Relaxed structures: Nb4AlC2As

Films of Nb4AlC2As with (11-20) faces were cut to different thicknesses. Each has the bulk's composition, and bare surfaces. Indices refer to the conventional cell of the ordered crystal (P-6m2). The in-plane lattice was held at the bulk's, and all atoms relaxed.

Nb4AlC2As (P-6m2), relaxed in r2SCAN+D3(BJ):
{"group": "P-6m2", "cell": {"a": 3.212, "c": 12.811}, "sites": [["Al", "1a", 0, 0, 0], ["As", "1d", "1/3", "2/3", 0.5], ["C", "2i", "2/3", "1/3", 0.2595], ["Nb", "2g", 0, 0, 0.3536], ["Nb", "2h", "1/3", "2/3", 0.1692]]}

The (11-20) surface of Nb4AlC2As (P-6m2), 4.8 Å film, relaxed in r2SCAN:
24
Lattice="12.8586 0 0 0 5.5935 0 0 0 16.1963" pbc="T T F"
As 6.429 1.087 6.103
Nb 4.526 2.901 6.57
Nb 8.332 2.901 6.57
C 3.375 4.654 6.601
C 9.483 4.654 6.601
Nb 2.331 0.856 6.694
Nb 10.527 0.856 6.694
Al 0 2.467 6.708
Nb 4.731 0.067 8.098
Nb 8.127 0.067 8.098
C 3.488 1.958 8.098
C 9.37 1.958 8.098
Nb 2.147 3.74 8.098
As 6.429 3.656 8.098
Nb 10.712 3.74 8.098
Al 0 5.593 8.098
Nb 2.331 0.856 9.503
Nb 10.527 0.856 9.503
Al 0 2.467 9.489
Nb 4.526 2.901 9.626
Nb 8.332 2.901 9.626
C 3.375 4.654 9.595
C 9.483 4.654 9.595
As 6.429 1.087 10.093

The (11-20) surface of Nb4AlC2As (P-6m2), 4.8 Å film, relaxed in PBEsol:
24
Lattice="12.8551 0 0 0 5.5363 0 0 0 16.1963" pbc="T T F"
As 6.428 1.058 6.15
Nb 4.544 2.87 6.586
Nb 8.311 2.87 6.586
C 3.403 4.624 6.606
C 9.452 4.624 6.606
Nb 2.296 0.832 6.723
Nb 10.559 0.832 6.723
Al 0 2.538 6.719
Nb 4.737 0.065 8.098
Nb 8.118 0.065 8.098
C 3.494 1.903 8.098
C 9.361 1.903 8.098
As 6.428 3.608 8.098
Nb 2.198 3.692 8.098
Nb 10.657 3.692 8.098
Al 0 5.474 8.098
Nb 2.296 0.832 9.473
Nb 10.559 0.832 9.473
Al 0 2.538 9.478
Nb 4.544 2.87 9.61
Nb 8.311 2.87 9.61
C 3.403 4.624 9.59
C 9.452 4.624 9.59
As 6.428 1.058 10.046

The (11-20) surface of Nb4AlC2As (P-6m2), 4.8 Å film, relaxed in r2SCAN+D3(BJ):
24
Lattice="12.8112 0 0 0 5.5643 0 0 0 16.1963" pbc="T T F"
As 6.406 1.065 6.099
Nb 4.507 2.88 6.568
Nb 8.304 2.88 6.568
C 3.36 4.631 6.599
C 9.452 4.631 6.599
Nb 2.316 0.857 6.682
Nb 10.495 0.857 6.682
Al 0 2.473 6.702
Al 0 0.015 8.098
Nb 4.714 0.064 8.098
Nb 8.097 0.064 8.098
C 3.466 1.942 8.098
C 9.345 1.942 8.098
As 6.406 3.627 8.098
Nb 2.132 3.722 8.098
Nb 10.679 3.722 8.098
Nb 2.316 0.857 9.514
Nb 10.495 0.857 9.514
Al 0 2.473 9.494
Nb 4.507 2.88 9.628
Nb 8.304 2.88 9.628
C 3.36 4.631 9.598
C 9.452 4.631 9.598
As 6.406 1.065 10.098

The (11-20) surface of Nb4AlC2As (P-6m2), 6.4 Å film, relaxed in r2SCAN:
32
Lattice="12.8586 0 0 0 5.5935 0 0 0 17.7944" pbc="T T F"
As 6.429 1.131 6.021
Nb 4.49 2.872 6.547
Nb 8.369 2.872 6.547
C 3.357 4.641 6.559
C 9.502 4.641 6.559
Nb 2.311 0.85 6.652
Nb 10.548 0.85 6.652
Al 0 2.47 7.033
Al 0 5.509 7.937
Nb 4.663 0.046 8.046
Nb 8.196 0.046 8.046
As 6.429 3.705 8.012
C 3.459 1.928 8.12
C 9.399 1.928 8.12
Nb 2.23 3.765 8.162
Nb 10.628 3.765 8.162
Nb 2.23 0.968 9.632
Nb 10.628 0.968 9.632
Nb 4.663 2.843 9.748
Nb 8.196 2.843 9.748
C 3.459 4.724 9.675
C 9.399 4.724 9.675
As 6.429 0.908 9.782
Al 0 2.713 9.858
Al 0 5.266 10.761
Nb 2.311 3.647 11.142
Nb 10.548 3.647 11.142
Nb 4.49 0.075 11.247
Nb 8.369 0.075 11.247
C 3.357 1.844 11.235
C 9.502 1.844 11.235
As 6.429 3.928 11.773

The (11-20) surface of Nb4AlC2As (P-6m2), 6.4 Å film, relaxed in PBEsol:
32
Lattice="12.8551 0 0 0 5.5363 0 0 0 17.7944" pbc="T T F"
As 6.428 1.1 6.122
Nb 4.49 2.845 6.575
Nb 8.365 2.845 6.575
C 3.357 4.604 6.574
C 9.498 4.604 6.574
Nb 2.285 0.838 6.667
Nb 10.57 0.838 6.667
Al 0 2.49 6.979
As 6.428 3.658 8.019
Al 0 5.461 7.965
Nb 4.651 0.046 8.064
Nb 8.204 0.046 8.064
C 3.44 1.894 8.119
C 9.416 1.894 8.119
Nb 2.232 3.718 8.161
Nb 10.623 3.718 8.161
Nb 2.232 0.95 9.634
Nb 10.623 0.95 9.634
Nb 4.651 2.815 9.73
Nb 8.204 2.815 9.73
C 3.44 4.662 9.676
C 9.416 4.662 9.676
As 6.428 0.889 9.776
Al 0 2.693 9.83
Al 0 5.258 10.815
Nb 2.285 3.606 11.128
Nb 10.57 3.606 11.128
Nb 4.49 0.077 11.219
Nb 8.365 0.077 11.219
C 3.357 1.836 11.22
C 9.498 1.836 11.22
As 6.428 3.868 11.672

The (11-20) surface of Nb4AlC2As (P-6m2), 6.4 Å film, relaxed in r2SCAN+D3(BJ):
32
Lattice="12.8112 0 0 0 5.5643 0 0 0 17.7944" pbc="T T F"
As 6.406 1.108 6.022
Nb 4.475 2.854 6.544
Nb 8.337 2.854 6.544
C 3.344 4.619 6.554
C 9.468 4.619 6.554
Nb 2.291 0.849 6.65
Nb 10.521 0.849 6.65
Al 0 2.478 7.006
Nb 4.647 0.045 8.046
Nb 8.165 0.045 8.046
As 6.406 3.677 8.014
Al 0 5.496 7.958
C 3.443 1.913 8.12
C 9.369 1.913 8.12
Nb 2.218 3.743 8.156
Nb 10.593 3.743 8.156
Nb 2.218 0.961 9.639
Nb 10.593 0.961 9.639
Nb 4.647 2.827 9.748
Nb 8.165 2.827 9.748
C 3.443 4.696 9.675
C 9.369 4.696 9.675
As 6.406 0.894 9.781
Al 0 2.714 9.837
Al 0 5.26 10.788
Nb 2.291 3.631 11.144
Nb 10.521 3.631 11.144
C 3.344 1.837 11.24
C 9.468 1.837 11.24
Nb 4.475 0.072 11.251
Nb 8.337 0.072 11.251
As 6.406 3.89 11.772

The (11-20) surface of Nb4AlC2As (P-6m2), 8.0 Å film, relaxed in r2SCAN:
40
Lattice="12.8586 0 0 0 5.5935 0 0 0 19.3925" pbc="T T F"
As 6.429 1.128 6.039
Nb 4.451 2.866 6.519
Nb 8.407 2.866 6.519
C 3.311 4.65 6.547
C 9.547 4.65 6.547
Nb 2.223 0.824 6.67
Nb 10.635 0.824 6.67
Al 0 2.539 6.888
As 6.429 3.699 7.931
Nb 4.645 0.035 7.992
Nb 8.213 0.035 7.992
C 3.429 1.891 8.081
C 9.43 1.891 8.081
Nb 2.214 3.735 8.152
Nb 10.644 3.735 8.152
Al 0 5.587 8.209
As 6.429 0.928 9.696
Nb 2.311 0.95 9.696
Nb 10.547 0.95 9.696
Al 0 2.737 9.696
Nb 4.623 2.82 9.696
Nb 8.236 2.82 9.696
C 3.469 4.713 9.696
C 9.39 4.713 9.696
Nb 2.214 3.735 11.24
Nb 10.644 3.735 11.24
Al 0 5.587 11.183
C 3.429 1.891 11.312
C 9.43 1.891 11.312
Nb 4.645 0.035 11.4
Nb 8.213 0.035 11.4
As 6.429 3.699 11.462
Al 0 2.539 12.504
Nb 2.223 0.824 12.723
Nb 10.635 0.824 12.723
C 3.311 4.65 12.845
C 9.547 4.65 12.845
Nb 4.451 2.866 12.873
Nb 8.407 2.866 12.873
As 6.429 1.128 13.353

The (11-20) surface of Nb4AlC2As (P-6m2), 8.0 Å film, relaxed in PBEsol:
40
Lattice="12.8551 0 0 0 5.5363 0 0 0 19.3925" pbc="T T F"
As 6.428 1.11 6.148
Nb 4.461 2.842 6.56
Nb 8.394 2.842 6.56
C 3.319 4.611 6.568
C 9.536 4.611 6.568
Nb 2.207 0.812 6.696
Nb 10.649 0.812 6.696
Al 0 2.547 6.889
Nb 4.634 0.031 8.03
Nb 8.221 0.031 8.03
As 6.428 3.652 7.959
C 3.415 1.862 8.091
C 9.44 1.862 8.091
Nb 2.222 3.699 8.163
Nb 10.633 3.699 8.163
Al 0 5.51 8.189
Nb 2.286 0.942 9.696
As 6.428 0.916 9.696
Nb 10.569 0.942 9.696
Al 0 2.742 9.696
Nb 4.607 2.784 9.696
Nb 8.248 2.784 9.696
C 3.447 4.66 9.696
C 9.408 4.66 9.696
Nb 2.222 3.699 11.229
Nb 10.633 3.699 11.229
Al 0 5.51 11.204
C 3.415 1.862 11.301
C 9.44 1.862 11.301
Nb 4.634 0.031 11.363
Nb 8.221 0.031 11.363
As 6.428 3.652 11.434
Al 0 2.547 12.503
Nb 2.207 0.812 12.697
Nb 10.649 0.812 12.697
Nb 4.461 2.842 12.833
Nb 8.394 2.842 12.833
C 3.319 4.611 12.824
C 9.536 4.611 12.824
As 6.428 1.11 13.245

The (11-20) surface of Nb4AlC2As (P-6m2), 8.0 Å film, relaxed in r2SCAN+D3(BJ):
40
Lattice="12.8112 0 0 0 5.5643 0 0 0 19.3925" pbc="T T F"
As 6.406 1.108 6.047
Nb 4.433 2.848 6.516
Nb 8.379 2.848 6.516
C 3.293 4.624 6.549
C 9.518 4.624 6.549
Nb 2.209 0.827 6.668
Nb 10.603 0.827 6.668
Al 0 2.535 6.882
As 6.406 3.673 7.935
Nb 4.628 0.033 7.996
Nb 8.183 0.033 7.996
C 3.413 1.884 8.082
C 9.398 1.884 8.082
Al 0 0.005 8.217
Nb 2.197 3.717 8.155
Nb 10.615 3.717 8.155
Nb 2.299 0.946 9.696
As 6.406 0.916 9.696
Nb 10.513 0.946 9.696
Al 0 2.716 9.696
Nb 4.608 2.806 9.696
Nb 8.203 2.806 9.696
C 3.452 4.686 9.696
C 9.359 4.686 9.696
Al 0 0.005 11.175
Nb 2.197 3.717 11.237
Nb 10.615 3.717 11.237
C 3.413 1.884 11.31
C 9.398 1.884 11.31
Nb 4.628 0.033 11.396
Nb 8.183 0.033 11.396
As 6.406 3.673 11.458
Al 0 2.535 12.51
Nb 2.209 0.827 12.725
Nb 10.603 0.827 12.725
C 3.293 4.624 12.844
C 9.518 4.624 12.844
Nb 4.433 2.848 12.876
Nb 8.379 2.848 12.876
As 6.406 1.108 13.345
